Relaxed structures: PtCu

One point defect at a time was put into PtCu: Cu vacancy; Pt-on-Cu antisite; Pt vacancy. The perfect cell has 32 atoms. Its lattice was held, and the atoms relaxed.

A neutral Cu vacancy in PtCu (R-3m), 32-atom cell, relaxed in PBE (VASP):
{"group": "R-3m", "cell": {"a": 10.942, "c": 12.965}, "sites": [["Cu", "9e", 0, 0.5, 0], ["Cu", "18f", 0, 0.2483, 0], ["Cu", "18h", 0.0836, 0.1672, 0.6666], ["Pt", "3b", 0, 0, 0.5], ["Pt", "9d", 0, 0.5, 0.5], ["Pt", "18g", 0, 0.2505, 0.5], ["Pt", "18h", 0.0823, 0.1647, 0.1658]]}

A neutral Pt-on-Cu antisite in PtCu (R-3m), 32-atom cell, relaxed in PBE (VASP):
{"group": "R-3m", "cell": {"a": 10.942, "c": 12.965}, "sites": [["Cu", "9e", 0, 0.5, 0], ["Cu", "18f", 0, 0.2504, 0], ["Cu", "18h", 0.0838, 0.1677, 0.6657], ["Pt", "3a", 0, 0, 0], ["Pt", "3b", 0, 0, 0.5], ["Pt", "9d", 0, 0.5, 0.5], ["Pt", "18g", 0, 0.25, 0.5], ["Pt", "18h", 0.0841, 0.1681, 0.1703]]}

A neutral Pt vacancy in PtCu (R-3m), 32-atom cell, relaxed in PBE (VASP):
{"group": "R-3m", "cell": {"a": 10.942, "c": 12.965}, "sites": [["Cu", "3b", 0, 0, 0.5], ["Cu", "9d", 0, 0.5, 0.5], ["Cu", "18g", 0, 0.2509, 0.5], ["Cu", "18h", 0.0813, 0.1625, 0.164], ["Pt", "9e", 0, 0.5, 0], ["Pt", "18f", 0, 0.246, 0], ["Pt", "18h", 0.0841, 0.1681, 0.6675]]}
